Relaxed structures: Hf3RuZn2

Films of Hf3RuZn2 with (110) faces were cut to different thicknesses. Each has the bulk's composition, and bare surfaces. The in-plane lattice was held at the bulk's, and all atoms relaxed.

Hf3RuZn2 (P4/mmm), relaxed in PBEsol:
{"group": "P4/mmm", "cell": {"a": 3.233, "c": 9.776}, "sites": [["Hf", "1a", 0, 0, 0], ["Hf", "2g", 0, 0, 0.3379], ["Ru", "1d", 0.5, 0.5, 0.5], ["Zn", "2h", 0.5, 0.5, 0.1669]]}

The (110) surface of Hf3RuZn2 (P4/mmm), 4.6 Å film, relaxed in r2SCAN:
12
Lattice="9.8665 0 0 0 4.5977 0 0 0 15.2864" pbc="T T F"
Zn 1.777 0 6.455
Zn 8.09 0 6.455
Hf 3.447 2.299 6.484
Hf 6.42 2.299 6.484
Ru 4.933 0 6.641
Hf 0 2.299 6.673
Hf 0 0 8.613
Ru 4.933 2.299 8.645
Hf 3.447 0 8.803
Hf 6.42 0 8.803
Zn 1.777 2.299 8.831
Zn 8.09 2.299 8.831

The (110) surface of Hf3RuZn2 (P4/mmm), 4.6 Å film, relaxed in PBEsol:
12
Lattice="9.7757 0 0 0 4.5728 0 0 0 15.2864" pbc="T T F"
Zn 1.748 0 6.447
Zn 8.028 0 6.447
Hf 3.405 2.286 6.5
Hf 6.371 2.286 6.5
Ru 4.888 0 6.647
Hf 0 2.286 6.677
Hf 0 0 8.609
Ru 4.888 2.286 8.639
Hf 3.405 0 8.786
Hf 6.371 0 8.786
Zn 1.748 2.286 8.839
Zn 8.028 2.286 8.839

The (110) surface of Hf3RuZn2 (P4/mmm), 6.9 Å film, relaxed in r2SCAN:
18
Lattice="9.8665 0 0 0 4.5977 0 0 0 17.5727" pbc="T T F"
Zn 1.682 0 6.437
Zn 8.184 0 6.437
Hf 3.45 2.299 6.401
Hf 6.417 2.299 6.401
Ru 4.933 0 6.642
Hf 0 2.299 6.681
Hf 0 0 8.786
Hf 3.373 0 8.786
Hf 6.493 0 8.786
Zn 1.819 2.299 8.786
Ru 4.933 2.299 8.786
Zn 8.047 2.299 8.786
Ru 4.933 0 10.931
Hf 0 2.299 10.891
Zn 1.682 0 11.136
Zn 8.184 0 11.136
Hf 3.45 2.299 11.171
Hf 6.417 2.299 11.171

The (110) surface of Hf3RuZn2 (P4/mmm), 6.9 Å film, relaxed in PBEsol:
18
Lattice="9.7757 0 0 0 4.5728 0 0 0 17.5727" pbc="T T F"
Zn 1.66 0 6.437
Zn 8.116 0 6.437
Hf 3.41 2.286 6.443
Hf 6.366 2.286 6.443
Ru 4.888 0 6.66
Hf 0 2.286 6.711
Hf 0 0 8.786
Hf 3.322 0 8.786
Hf 6.453 0 8.786
Zn 1.795 2.286 8.786
Ru 4.888 2.286 8.786
Zn 7.98 2.286 8.786
Ru 4.888 0 10.913
Hf 0 2.286 10.861
Zn 1.66 0 11.136
Zn 8.116 0 11.136
Hf 3.41 2.286 11.129
Hf 6.366 2.286 11.129

The (110) surface of Hf3RuZn2 (P4/mmm), 9.1 Å film, relaxed in r2SCAN:
24
Lattice="9.8665 0 0 0 4.5977 0 0 0 19.8591" pbc="T T F"
Zn 1.629 0 6.446
Zn 8.237 0 6.446
Hf 3.447 2.299 6.407
Hf 6.419 2.299 6.407
Ru 4.933 0 6.625
Hf 0 2.299 6.612
Hf 3.361 0 8.727
Hf 6.505 0 8.727
Hf 0 0 8.836
Zn 1.753 2.299 8.793
Ru 4.933 2.299 8.776
Zn 8.114 2.299 8.793
Hf 0 2.299 11.023
Zn 1.753 0 11.067
Ru 4.933 0 11.083
Zn 8.114 0 11.067
Hf 3.361 2.299 11.132
Hf 6.505 2.299 11.132
Hf 0 0 13.247
Ru 4.933 2.299 13.234
Zn 1.629 2.299 13.413
Zn 8.237 2.299 13.413
Hf 3.447 0 13.452
Hf 6.419 0 13.452

The (110) surface of Hf3RuZn2 (P4/mmm), 9.1 Å film, relaxed in PBEsol:
24
Lattice="9.7757 0 0 0 4.5728 0 0 0 19.8591" pbc="T T F"
Hf 3.409 2.286 6.449
Hf 6.366 2.286 6.449
Zn 1.614 0 6.458
Zn 8.161 0 6.458
Ru 4.888 0 6.643
Hf 0 2.286 6.636
Hf 3.322 0 8.74
Hf 6.453 0 8.74
Hf 0 0 8.839
Zn 1.729 2.286 8.801
Ru 4.888 2.286 8.785
Zn 8.046 2.286 8.801
Hf 0 2.286 11.021
Zn 1.729 0 11.058
Ru 4.888 0 11.074
Zn 8.046 0 11.058
Hf 3.322 2.286 11.119
Hf 6.453 2.286 11.119
Hf 0 0 13.223
Ru 4.888 2.286 13.216
Hf 3.409 0 13.411
Hf 6.366 0 13.411
Zn 1.614 2.286 13.401
Zn 8.161 2.286 13.401
